Relaxed structures: SnSi4C5

Shear strain was applied to SnSi4C5 between [1-100] and [0001]. The strain is the decrease of the right angle between them, in hundredths of a radian. Indices refer to the conventional cell of the ordered crystal (R3m). Only the atoms relaxed in the strained cells.

SnSi4C5 (R3m), +0.75% shear strain between [1-100] and [0001], relaxed in PBE (VASP):
{"group": "Cm", "cell": {"a": 5.53, "b": 3.193, "c": 13.254, "beta": 97.56}, "sites": [["C", "2a", 0, 0, 0.0005], ["C", "2a", 0.103, 0.5, 0.8083], ["C", "2a", 0.1261, 0, 0.3819], ["C", "2a", 0.3743, 0.5, 0.621], ["C", "2a", 0.3965, 0, 0.1915], ["Si", "2a", 0.048, 0, 0.1449], ["Si", "2a", 0.1512, 0.5, 0.9532], ["Si", "2a", 0.4213, 0.5, 0.7618], ["Si", "2a", 0.4446, 0, 0.3366], ["Sn", "2a", 0.185, 0, 0.5504]]}

SnSi4C5 (R3m), +1.5% shear strain between [1-100] and [0001], relaxed in PBE (VASP):
{"group": "Cm", "cell": {"a": 5.53, "b": 3.193, "c": 13.241, "beta": 97.14}, "sites": [["C", "2a", 0.1033, 0.5, 0.8083], ["C", "2a", 0.1249, 0, 0.3819], ["C", "2a", 0.375, 0.5, 0.621], ["C", "2a", 0.3959, 0, 0.1915], ["C", "2a", 0.4999, 0.5, 0.0005], ["Si", "2a", 0.0477, 0, 0.1449], ["Si", "2a", 0.1513, 0.5, 0.9532], ["Si", "2a", 0.4219, 0.5, 0.7618], ["Si", "2a", 0.4437, 0, 0.3366], ["Sn", "2a", 0.1866, 0, 0.5503]]}

SnSi4C5 (R3m), +2.25% shear strain between [1-100] and [0001], relaxed in PBE (VASP):
{"group": "Cm", "cell": {"a": 5.531, "b": 3.193, "c": 13.228, "beta": 96.72}, "sites": [["C", "2a", 0.1035, 0.5, 0.8083], ["C", "2a", 0.1237, 0, 0.3819], ["C", "2a", 0.3757, 0.5, 0.621], ["C", "2a", 0.3953, 0, 0.1915], ["C", "2a", 0.4997, 0.5, 0.0005], ["Si", "2a", 0.0474, 0, 0.1449], ["Si", "2a", 0.1514, 0.5, 0.9532], ["Si", "2a", 0.4224, 0.5, 0.7618], ["Si", "2a", 0.4428, 0, 0.3366], ["Sn", "2a", 0.1882, 0, 0.5503]]}
